Monoclinic RuFe6 from first principles

The starting structure is that of Fe (Im-3m), with 1/7 of the Fe replaced by Ru in one ordered arrangement.

VASP relaxed the cell in PBEsol, with PBE PAW potentials (Fe, Ru_pv), a 450 eV cutoff, Gaussian smearing of 0.1 eV. That geometry also served for r2SCAN (VASP). A copy was also relaxed with the machine-learned potential PET-OMat-S.

Computing times, on virtual CPUs of a shared server
Method | k-points | One run
PBEsol (VASP) | 15×9×9 | 3.6 min on 12 CPUs
r2SCAN (VASP) | 15×9×9 | 7.7 min on 12 CPUs
PET-OMat-S | n/a | under 1 s on 1 CPU
One run is the wall time to compute the 7-atom cell from scratch, at fixed geometry with those k-points, plus any analysis of its bands, orbitals and charges, which differs between methods.

The density of states is a broadened average over interpolated bands, and can be 20% or more from the value at the Fermi level itself. The spins were started parallel, and another order may lie lower.

The crystal is monoclinic (C2/m). Its primitive cell in extended XYZ format, in Å:
7
Lattice="0 -2.4745 0 -3.9959 0 0 1.998 0.8484 -8.0931" pbc="T T T"
Fe -1.998 -0.806 -5.731
Fe -1.998 0.021 -3.473
Fe -1.998 -1.587 -1.203
Fe 0 -0.039 -6.89
Fe 0 -1.647 -4.62
Fe 0 -0.82 -2.362
Ru 0 0 0

Formation energy (eV/atom): PBEsol gives 0.085, PET-OMat-S gives 0.060
Spin moment per atom (μB): PBEsol gives 2.01, r2SCAN gives 2.31
Volume per atom (Å³): PBEsol gives 11.43, PET-OMat-S gives 12.00
Bulk modulus (GPa): PET-OMat-S gives 141
Density of states at E_F (states/eV per atom): PBEsol gives 0.99, r2SCAN gives 0.67

It has no band gap in PBEsol, and the states at the Fermi level are mainly Fe d and Ru d.

At 0 K, PET-OMat-S finds no imaginary vibration in a supercell of 56 atoms. In PBEsol it is unstable against its elements.